Relaxed structures: Ga3P2As

One point defect at a time was put into Ga3P2As: As-on-P antisite (site 2 of 2); Ga vacancy (next to 1 As and 3 P); P-on-Ga antisite (next to 3 As and 1 P). The perfect cell has 24 atoms. Its lattice was held, and the atoms relaxed.

A neutral As-on-P antisite (site 2 of 2) in Ga3P2As (P3m1), 24-atom cell, relaxed in PBEsol (VASP):
{"group": "P3m1", "cell": {"a": 7.792, "c": 9.544}, "sites": [["As", "1a", 0, 0, 0.0809], ["As", "1c", "2/3", "1/3", 0.4152], ["As", "3d", 0.1678, 0.3356, 0.4189], ["Ga", "1a", 0, 0, 0.3346], ["Ga", "1b", "1/3", "2/3", 0.0003], ["Ga", "1c", "2/3", "1/3", 0.6703], ["Ga", "3d", 0.1672, 0.3344, 0.6745], ["Ga", "3d", 0.3401, 0.1701, 0.9977], ["Ga", "3d", 0.5, 0.0001, 0.3258], ["P", "1b", "1/3", "2/3", 0.7546], ["P", "3d", 0.0001, 0.5001, 0.0797], ["P", "3d", 0.3347, 0.1674, 0.7514]]}

A neutral Ga vacancy (next to 1 As and 3 P) in Ga3P2As (P3m1), 24-atom cell, relaxed in PBEsol (VASP):
{"group": "P3m1", "cell": {"a": 7.792, "c": 9.544}, "sites": [["As", "1a", 0, 0, 0.4599], ["As", "3d", 0.5009, 0.0018, 0.4177], ["Ga", "1b", "1/3", "2/3", 0.3221], ["Ga", "1c", "2/3", "1/3", 0.003], ["Ga", "3d", 0.0069, 0.5034, 0.6782], ["Ga", "3d", 0.1654, 0.3308, 0.9899], ["Ga", "3d", 0.3176, 0.1588, 0.3302], ["P", "1b", "1/3", "2/3", 0.0733], ["P", "1c", "2/3", "1/3", 0.7525], ["P", "3d", 0.1565, 0.313, 0.7421], ["P", "3d", 0.3291, 0.1645, 0.0805]]}

A neutral P-on-Ga antisite (next to 3 As and 1 P) in Ga3P2As (P3m1), 24-atom cell, relaxed in PBEsol (VASP):
{"group": "P3m1", "cell": {"a": 7.792, "c": 9.544}, "sites": [["As", "1c", "2/3", "1/3", 0.4199], ["As", "3d", 0.1703, 0.3407, 0.4147], ["Ga", "1b", "1/3", "2/3", 0.9987], ["Ga", "1c", "2/3", "1/3", 0.6771], ["Ga", "3d", 0.1667, 0.3333, 0.6735], ["Ga", "3d", 0.333, 0.1665, 0.0019], ["Ga", "3d", 0.5026, 0.0052, 0.3227], ["P", "1a", 0, 0, 0.0882], ["P", "1a", 0, 0, 0.3289], ["P", "1b", "1/3", "2/3", 0.7519], ["P", "3d", 0.3312, 0.1656, 0.7541], ["P", "3d", 0.5, 0.0001, 0.0782]]}
